Relaxed structures: AuInTe2

In AuInTe2, a fraction x of the Au atoms was replaced by Cu. Every composition used one cell of 8 atoms with 2 of these sites, and the atoms and the lattice relaxed.

AuInTe2 (I-42d), relaxed in N12 (VASP):
{"group": "I-42d", "cell": {"a": 6.416, "c": 12.822}, "sites": [["Au", "4a", 0, 0, 0], ["In", "4b", 0, 0, 0.5], ["Te", "8d", 0.2375, 0.75, 0.125]]}

AuInTe2 (I-42d), relaxed in LDA (SIESTA):
{"group": "I-42d", "cell": {"a": 6.375, "c": 12.796}, "sites": [["Au", "4a", 0, 0, 0], ["In", "4b", 0, 0, 0.5], ["Te", "8d", 0.2372, 0.75, 0.125]]}

CuAuIn2Te4 (I-4), relaxed in N12 (VASP):
{"group": "I-4", "cell": {"a": 6.305, "c": 12.648}, "sites": [["Au", "2a", 0, 0, 0], ["Cu", "2c", 0, 0.5, 0.25], ["In", "2b", 0, 0, 0.5], ["In", "2d", 0, 0.5, 0.75], ["Te", "8g", 0.2276, 0.7393, 0.1295]]}

CuAuIn2Te4 (I-4), relaxed in LDA (SIESTA):
{"group": "I-4", "cell": {"a": 6.26, "c": 12.609}, "sites": [["Au", "2a", 0, 0, 0], ["Cu", "2c", 0, 0.5, 0.25], ["In", "2b", 0, 0, 0.5], ["In", "2d", 0, 0.5, 0.75], ["Te", "8g", 0.2258, 0.7382, 0.13]]}
